Trigonal Sn2Ge2SSe3 from first principles

The starting structure is that of GeSe (Fm-3m), with 1/2 of the Ge replaced by Sn and 1/4 of the Se replaced by S in one ordered arrangement.

Structure relaxed by PBEsol in the program Quantum ESPRESSO. Relaxed separately: the machine-learned potential PET-MAD-S 1.6, SCAN (VASP) and LDA (VASP).

Computing times, on virtual CPUs of a shared server
Method | k-points | One run
PBEsol (Quantum ESPRESSO) | 7×7×7 | 3.2 min on 8 CPUs
LDA (VASP) | 7×7×7 | not given
SCAN (VASP) | 7×7×7 | not given
PET-MAD-S 1.6 | n/a | under 1 s on 1 CPU
One run is the wall time to compute the 8-atom cell from scratch, at fixed geometry with those k-points, plus any analysis of its bands, orbitals and charges, which differs between methods.

A machine-learned potential finds that this structure, once disturbed, distorts and gains at least 16 meV per atom. The formation energy's elemental references include the S8 molecule.

{"space_group": "R-3m (No. 166, hexagonal axes)", "abc_angstrom": [4.014, 4.014, 39.701], "angles": [90, 90, 120], "sites": [["S", "3b", 0, 0, 0.5], ["Ge", "6c", 0, 0, 0.1308], ["Se", "3a", 0, 0, 0], ["Se", "6c", 0, 0, 0.2419], ["Sn", "6c", 0, 0, 0.379]]}

Sn has 6 Se at 2.94 to 2.95 Å; Ge has 3 S at 2.72 and 3 Se at 2.80 Å.

The polar vibrations of monochalcogenides of Ge, Sn or Pb are sensitive to the pseudopotential, the basis and, with a narrow gap or none, the k-mesh. Under one functional, two programs can differ on them by tens of cm⁻¹, and even on whether the cell is stable, so a difference between methods needn't come from the functional. At 0 K, local-orbital PBE in the program CP2K finds it unstable, with imaginary vibration at the zone centre (down to 100i cm⁻¹).

Property | Method and value
Formation energy (eV/atom) | PBEsol gives −0.334, PET-MAD-S 1.6 gives −0.261, SCAN gives −0.259, LDA gives −0.343
Volume per atom (Å³) | PBEsol gives 23.08, PET-MAD-S 1.6 gives 24.16, SCAN gives 23.84, LDA gives 22.61
Bulk modulus (GPa) | PET-MAD-S 1.6 gives 56
Shear modulus (GPa) | PET-MAD-S 1.6 gives 31
Debye temperature from elasticity (K) | PET-MAD-S 1.6 gives 270
Highest TO phonon at Γ (cm⁻¹) | PET-MAD-S 1.6 gives 223

It has no band gap in PBEsol.